Computed properties of In3Ga2Sb3As2 (Imm2)

In3Ga2Sb3As2 was derived from In3Ga2P3As2 (Imm2; itself made from InP by substitution) by replacing P by Sb.

Method
VASP relaxed the cell in PBE, with PBE PAW potentials (Ga_d, As, In_d, Sb), a 520 eV cutoff, Gaussian smearing of 0.1 eV. A copy was also relaxed with the machine-learned potential PET-OMat-S.

Computing times, on virtual CPUs of a shared server
Method | k-points | One run
PBE (VASP) | 6×6×6 | 3.8 min on 4 CPUs
r2SCAN (VASP) | 6×6×6 | 11 min on 2 CPUs
PET-OMat-S | n/a | under 1 s on 1 CPU
One run is the wall time to compute the 10-atom cell from scratch, at fixed geometry with those k-points, plus any analysis of its bands, orbitals and charges, which differs between methods.

Properties
Property | Method and value
Formation energy (eV/atom) | PBE gives −0.164, PET-OMat-S gives −0.156
Volume per atom (Å³) | PBE gives 31.13, PET-OMat-S gives 31.13
Bulk modulus (GPa) | PET-OMat-S gives 43

It has no band gap in PBE.

Stability
At 0 K, PET-OMat-S finds no imaginary vibration in a supercell of 40 atoms.

Structure
The crystal is orthorhombic (Imm2). Its primitive cell in extended XYZ format, in Å:
10
Lattice="0 -4.4465 0 -4.4563 0 0 2.2281 -2.2232 -15.7105" pbc="T T T"
Sb -2.228 -4.446 -4.627
Sb 0 -2.223 -8.112
Sb -2.228 -4.446 -11.169
Ga -2.228 -2.223 -9.635
Ga 0 -4.446 -12.697
As 0 -2.223 -14.022
As 0 -2.223 -1.361
In -2.228 -2.223 -15.547
In -2.228 -2.223 -2.88
In 0 -4.446 -6.357